Relaxed structures: LiAgB2C2

In LiAgB2C2, every Ag atom was replaced by Cu, In or Au. Each began in the structure of LiAgB2C2, and the atoms and the lattice relaxed within its symmetry.

LiInB2C2 (Imm2), held on the lattice of LiAgB2C2, relaxed in PBEsol (VASP):
{"group": "Imm2", "cell": {"a": 2.772, "b": 15.971, "c": 4.813}, "sites": [["B", "2a", 0, 0, 0.6838], ["B", "2b", 0, 0.5, 0.6742], ["B", "4d", 0, 0.2555, 0.319], ["C", "2a", 0, 0, 0.3444], ["C", "2b", 0, 0.5, 0.3493], ["C", "4d", 0, 0.262, 0.6585], ["In", "4d", 0, 0.3732, 0.9983], ["Li", "4d", 0, 0.1234, 0.9983]]}
